Relaxed structures: As2Se3

In As2Se3, every As atom was replaced by P or Sb. Each began in the structure of As2Se3, and the atoms and the lattice relaxed within its symmetry.

As2Se3 (P21/c), relaxed in PBE+D3 (CP2K):
{"group": "P2_1/c", "cell": {"a": 4.272, "b": 10.088, "c": 12.959, "beta": 108.8}, "sites": [["As", "4e", 0.0778, 0.1777, 0.9908], ["As", "4e", 0.3428, 0.1959, 0.2665], ["Se", "4e", 0.1452, 0.6142, 0.0964], ["Se", "4e", 0.3029, 0.0904, 0.8502], ["Se", "4e", 0.4568, 0.7016, 0.8752]]}

P2Se3 (P21/c), relaxed in PBE+D3(BJ) (VASP):
{"group": "P2_1/c", "cell": {"a": 4.187, "b": 9.679, "c": 12.218, "beta": 109.51}, "sites": [["P", "4e", 0.0843, 0.1744, 0.9894], ["P", "4e", 0.3481, 0.2016, 0.266], ["Se", "4e", 0.1646, 0.6227, 0.0948], ["Se", "4e", 0.2791, 0.0896, 0.8462], ["Se", "4e", 0.4693, 0.7032, 0.8774]]}

P2Se3 (P21/c), relaxed in PBE+D3 (CP2K):
{"group": "P2_1/c", "cell": {"a": 4.486, "b": 10.04, "c": 12.307, "beta": 110.73}, "sites": [["P", "4e", 0.071, 0.1769, 0.9887], ["P", "4e", 0.3416, 0.2003, 0.27], ["Se", "4e", 0.1894, 0.6272, 0.0904], ["Se", "4e", 0.2488, 0.0982, 0.8454], ["Se", "4e", 0.4984, 0.2087, 0.6244]]}

Sb2Se3 (Pnnm), relaxed in PBE+D3(BJ) (VASP):
{"group": "Pnnm", "cell": {"a": 9.89, "b": 13.178, "c": 3.97}, "sites": [["Sb", "4g", 0.1663, 0.2547, 0], ["Sb", "4g", 0.1712, 0.9866, 0], ["Se", "4g", 0.0895, 0.8399, 0.5], ["Se", "4g", 0.0932, 0.3924, 0.5], ["Se", "4g", 0.2047, 0.6127, 0]]}

Sb2Se3 (started in Pnnm), relaxed in PBE+D3 (CP2K):
{"group": "P2_1/c", "cell": {"a": 4.028, "b": 10.149, "c": 14.03, "beta": 106.66}, "sites": [["Sb", "4e", 0.0158, 0.6729, 0.5153], ["Sb", "4e", 0.2563, 0.1674, 0.2565], ["Se", "4e", 0.1089, 0.5946, 0.108], ["Se", "4e", 0.3395, 0.0939, 0.8399], ["Se", "4e", 0.3887, 0.7108, 0.8879]]}

P2Se3 (P21/c), held on the lattice of As2Se3, relaxed in PBE+D3(BJ) (VASP):
{"group": "P2_1/c", "cell": {"a": 4.073, "b": 9.704, "c": 12.822, "beta": 108.03}, "sites": [["P", "4e", 0.0979, 0.1795, 0.9875], ["P", "4e", 0.3708, 0.1996, 0.2667], ["Se", "4e", 0.142, 0.6185, 0.098], ["Se", "4e", 0.3068, 0.094, 0.8497], ["Se", "4e", 0.4556, 0.7027, 0.8762]]}

P2Se3 (P21/c), held on the lattice of As2Se3, relaxed in PBE+D3 (CP2K):
{"group": "P2_1/c", "cell": {"a": 4.272, "b": 10.087, "c": 12.959, "beta": 108.8}, "sites": [["P", "4e", 0.0926, 0.1849, 0.9898], ["P", "4e", 0.3685, 0.2017, 0.2711], ["Se", "4e", 0.1557, 0.6217, 0.0963], ["Se", "4e", 0.2939, 0.1009, 0.8548], ["Se", "4e", 0.479, 0.7023, 0.8725]]}
